Relaxed structures: KNaTiF6

Biaxial strain was applied to KNaTiF6 in the (10-10) plane. Positive strain is tensile. Indices refer to the conventional cell of the ordered crystal (P312). The atoms and the rest of the lattice relaxed, so that the only stress is the imposed one.

KNaTiF6 (P312), relaxed in LDA (CP2K):
{"group": "P312", "cell": {"a": 5.537, "c": 5.117}, "sites": [["F", "6l", 0.3981, 0.0499, 0.7059], ["K", "1a", 0, 0, 0], ["Na", "1d", "1/3", "2/3", 0.5], ["Ti", "1f", "2/3", "1/3", 0.5]]}

KNaTiF6 (P312), +1% biaxial strain in the (10-10) plane, relaxed in r2SCAN (our DFT code):
{"group": "C2", "cell": {"a": 5.687, "b": 9.667, "c": 5.427, "beta": 90.0}, "sites": [["F", "4c", 0.1272, 0.4744, 0.6957], ["F", "4c", 0.148, 0.1987, 0.6953], ["F", "4c", 0.2296, 0.8262, 0.6982], ["K", "2a", 0, 0.9996, 0], ["Na", "2b", 0, 0.6686, 0.5], ["Ti", "2b", 0, 0.3331, 0.5]]}

KNaTiF6 (P312), +1% biaxial strain in the (10-10) plane, relaxed in PBEsol (our DFT code):
{"group": "C2", "cell": {"a": 5.711, "b": 9.715, "c": 5.45, "beta": 90.0}, "sites": [["F", "4c", 0.1273, 0.4733, 0.6952], ["F", "4c", 0.1459, 0.199, 0.6947], ["F", "4c", 0.2306, 0.8271, 0.6971], ["K", "2a", 0, 0.9998, 0], ["Na", "2b", 0, 0.6684, 0.5], ["Ti", "2b", 0, 0.3331, 0.5]]}

KNaTiF6 (P312), +1% biaxial strain in the (10-10) plane, relaxed in LDA (CP2K):
{"group": "C2", "cell": {"a": 5.593, "b": 9.499, "c": 5.169, "beta": 90.0}, "sites": [["F", "4c", 0.1296, 0.5243, 0.2981], ["F", "4c", 0.1499, 0.8023, 0.2978], ["F", "4c", 0.2285, 0.1741, 0.2928], ["K", "2a", 0, 0.0003, 0], ["Na", "2b", 0, 0.3314, 0.5], ["Ti", "2b", 0, 0.6669, 0.5]]}

KNaTiF6 (P312), +2% biaxial strain in the (10-10) plane, relaxed in r2SCAN (our DFT code):
{"group": "C2", "cell": {"a": 5.743, "b": 9.583, "c": 5.48, "beta": 90.0}, "sites": [["F", "4c", 0.1278, 0.4749, 0.6934], ["F", "4c", 0.1482, 0.1974, 0.6925], ["F", "4c", 0.2331, 0.8263, 0.6981], ["K", "2a", 0, 0.9994, 0], ["Na", "2b", 0, 0.6706, 0.5], ["Ti", "2b", 0, 0.3328, 0.5]]}

KNaTiF6 (P312), +2% biaxial strain in the (10-10) plane, relaxed in PBEsol (our DFT code):
{"group": "C2", "cell": {"a": 5.767, "b": 9.638, "c": 5.504, "beta": 90.0}, "sites": [["F", "4c", 0.1275, 0.4737, 0.6931], ["F", "4c", 0.1459, 0.1978, 0.6921], ["F", "4c", 0.2338, 0.8271, 0.6966], ["K", "2a", 0, 0.9998, 0], ["Na", "2b", 0, 0.6702, 0.5], ["Ti", "2b", 0, 0.3328, 0.5]]}

KNaTiF6 (P312), +2% biaxial strain in the (10-10) plane, relaxed in LDA (CP2K):
{"group": "C2", "cell": {"a": 5.648, "b": 9.396, "c": 5.221, "beta": 90.0}, "sites": [["F", "4c", 0.1311, 0.5238, 0.3008], ["F", "4c", 0.1507, 0.804, 0.3011], ["F", "4c", 0.2327, 0.1742, 0.292], ["K", "2a", 0, 0.0004, 0], ["Na", "2b", 0, 0.3285, 0.5], ["Ti", "2b", 0, 0.6672, 0.5]]}

KNaTiF6 (P312), +3% biaxial strain in the (10-10) plane, relaxed in r2SCAN (our DFT code):
{"group": "C2", "cell": {"a": 5.8, "b": 9.501, "c": 5.534, "beta": 90.0}, "sites": [["F", "4c", 0.1281, 0.4755, 0.6912], ["F", "4c", 0.1483, 0.1961, 0.6898], ["F", "4c", 0.2363, 0.8263, 0.6978], ["K", "2a", 0, 0.9992, 0], ["Na", "2b", 0, 0.6725, 0.5], ["Ti", "2b", 0, 0.3325, 0.5]]}

KNaTiF6 (P312), +3% biaxial strain in the (10-10) plane, relaxed in PBEsol (our DFT code):
{"group": "C2", "cell": {"a": 5.824, "b": 9.563, "c": 5.558, "beta": 90.0}, "sites": [["F", "4c", 0.1273, 0.4741, 0.6911], ["F", "4c", 0.1458, 0.1967, 0.6897], ["F", "4c", 0.2368, 0.827, 0.6959], ["K", "2a", 0, 0.9999, 0], ["Na", "2b", 0, 0.672, 0.5], ["Ti", "2b", 0, 0.3325, 0.5]]}

KNaTiF6 (P312), +3% biaxial strain in the (10-10) plane, relaxed in LDA (CP2K):
{"group": "C2", "cell": {"a": 5.703, "b": 9.311, "c": 5.272, "beta": 90.0}, "sites": [["F", "4c", 0.1321, 0.5232, 0.3034], ["F", "4c", 0.1508, 0.8053, 0.304], ["F", "4c", 0.2362, 0.1741, 0.2921], ["K", "2a", 0, 0.0005, 0], ["Na", "2b", 0, 0.3268, 0.5], ["Ti", "2b", 0, 0.6675, 0.5]]}

KNaTiF6 (P312), +3% biaxial strain in the (10-10) plane, other dimensions held, relaxed in r2SCAN (our DFT code):
{"group": "C2", "cell": {"a": 5.8, "b": 9.753, "c": 5.534, "beta": 90.0}, "sites": [["F", "4c", 0.1257, 0.4732, 0.6915], ["F", "4c", 0.1461, 0.1993, 0.6909], ["F", "4c", 0.234, 0.8264, 0.6944], ["K", "2a", 0, 0.9999, 0], ["Na", "2b", 0, 0.6694, 0.5], ["Ti", "2b", 0, 0.3329, 0.5]]}

KNaTiF6 (P312), +3% biaxial strain in the (10-10) plane, other dimensions held, relaxed in PBEsol (our DFT code):
{"group": "C2", "cell": {"a": 5.824, "b": 9.794, "c": 5.558, "beta": 90.0}, "sites": [["F", "4c", 0.1254, 0.4722, 0.6911], ["F", "4c", 0.1442, 0.1996, 0.6905], ["F", "4c", 0.235, 0.827, 0.6933], ["K", "2a", 0, 0.0003, 0], ["Na", "2b", 0, 0.6693, 0.5], ["Ti", "2b", 0, 0.3329, 0.5]]}

KNaTiF6 (P312), +3% biaxial strain in the (10-10) plane, other dimensions held, relaxed in LDA (CP2K):
{"group": "C2", "cell": {"a": 5.703, "b": 9.591, "c": 5.272, "beta": 90.0}, "sites": [["F", "4c", 0.1288, 0.5258, 0.3024], ["F", "4c", 0.1477, 0.802, 0.3028], ["F", "4c", 0.2327, 0.1734, 0.2969], ["K", "2a", 0, 0.0002, 0], ["Na", "2b", 0, 0.3305, 0.5], ["Ti", "2b", 0, 0.667, 0.5]]}
